Relaxed structures: SrYAgSe3

In SrYAgSe3, every Sr atom was replaced by Ca or Ba. Each began in the structure of SrYAgSe3, and the atoms and the lattice relaxed within its symmetry.

SrYAgSe3 (Cmcm), relaxed in HSE06:
{"group": "Cmcm", "cell": {"a": 4.18, "b": 13.815, "c": 10.712}, "sites": [["Ag", "4c", 0, 0.4734, 0.75], ["Se", "4c", 0, 0.0895, 0.75], ["Se", "8f", 0, 0.3603, 0.5555], ["Sr", "4c", 0, 0.245, 0.25], ["Y", "4a", 0, 0, 0]]}

CaYAgSe3 (Cmcm), relaxed in PBEsol:
{"group": "Cmcm", "cell": {"a": 4.024, "b": 13.287, "c": 10.535}, "sites": [["Ag", "4c", 0, 0.4756, 0.75], ["Ca", "4c", 0, 0.2389, 0.25], ["Se", "4c", 0, 0.0998, 0.75], ["Se", "8f", 0, 0.3538, 0.5605], ["Y", "4a", 0, 0, 0]]}

CaYAgSe3 (Cmcm), relaxed in r2SCAN:
{"group": "Cmcm", "cell": {"a": 4.077, "b": 13.495, "c": 10.728}, "sites": [["Ag", "4c", 0, 0.4776, 0.75], ["Ca", "4c", 0, 0.2394, 0.25], ["Se", "4c", 0, 0.1006, 0.75], ["Se", "8f", 0, 0.3567, 0.5623], ["Y", "4a", 0, 0, 0]]}

BaYAgSe3 (Cmcm), relaxed in HSE06:
{"group": "Cmcm", "cell": {"a": 4.271, "b": 14.218, "c": 10.743}, "sites": [["Ag", "4c", 0, 0.4698, 0.75], ["Ba", "4c", 0, 0.2496, 0.25], ["Se", "4c", 0, 0.0794, 0.75], ["Se", "8f", 0, 0.3647, 0.5503], ["Y", "4a", 0, 0, 0]]}

CaYAgSe3 (Cmcm), held on the lattice of SrYAgSe3, relaxed in HSE06:
{"group": "Cmcm", "cell": {"a": 4.18, "b": 13.815, "c": 10.712}, "sites": [["Ag", "4c", 0, 0.4823, 0.75], ["Ca", "4c", 0, 0.2404, 0.25], ["Se", "4c", 0, 0.1004, 0.75], ["Se", "8f", 0, 0.361, 0.5629], ["Y", "4a", 0, 0, 0]]}

CaYAgSe3 (Cmcm), held on the lattice of SrYAgSe3, relaxed in PBEsol:
{"group": "Cmcm", "cell": {"a": 4.123, "b": 13.598, "c": 10.537}, "sites": [["Ag", "4c", 0, 0.4801, 0.75], ["Ca", "4c", 0, 0.2395, 0.25], ["Se", "4c", 0, 0.0997, 0.75], ["Se", "8f", 0, 0.3578, 0.5619], ["Y", "4a", 0, 0, 0]]}

CaYAgSe3 (Cmcm), held on the lattice of SrYAgSe3, relaxed in r2SCAN:
{"group": "Cmcm", "cell": {"a": 4.182, "b": 13.82, "c": 10.707}, "sites": [["Ag", "4c", 0, 0.4821, 0.75], ["Ca", "4c", 0, 0.2406, 0.25], ["Se", "4c", 0, 0.1004, 0.75], ["Se", "8f", 0, 0.3606, 0.5634], ["Y", "4a", 0, 0, 0]]}
